Relaxed structures: SrAl2B2O7

In SrAl2B2O7, every Al atom was replaced by Sc or Ti. Each began in the structure of SrAl2B2O7, and the atoms and the lattice relaxed within its symmetry.

SrSc2B2O7 (R32), relaxed in PBEsol (VASP):
{"group": "R32", "cell": {"a": 5.127, "c": 25.975}, "sites": [["B", "6c", 0, 0, 0.2717], ["O", "3b", 0, 0, 0.5], ["O", "18f", 0.0252, 0.2811, 0.2725], ["Sc", "6c", 0, 0, 0.4274], ["Sr", "3a", 0, 0, 0]]}

SrTi2B2O7 (R32), held on the lattice of SrAl2B2O7, spin-polarized, relaxed in r2SCAN (VASP):
{"group": "R32", "cell": {"a": 4.91, "c": 24.094}, "sites": [["B", "6c", 0, 0, 0.2664], ["O", "3b", 0, 0, 0.5], ["O", "18f", 0.0007, 0.2766, 0.7323], ["Sr", "3a", 0, 0, 0], ["Ti", "6c", 0, 0, 0.4266]]}

SrTi2B2O7 (R32), held on the lattice of SrAl2B2O7, spin-polarized, relaxed in PBEsol (VASP):
{"group": "R32", "cell": {"a": 4.91, "c": 24.101}, "sites": [["B", "6c", 0, 0, 0.2667], ["O", "3b", 0, 0, 0.5], ["O", "18f", 0.001, 0.2781, 0.2677], ["Sr", "3a", 0, 0, 0], ["Ti", "6c", 0, 0, 0.4266]]}
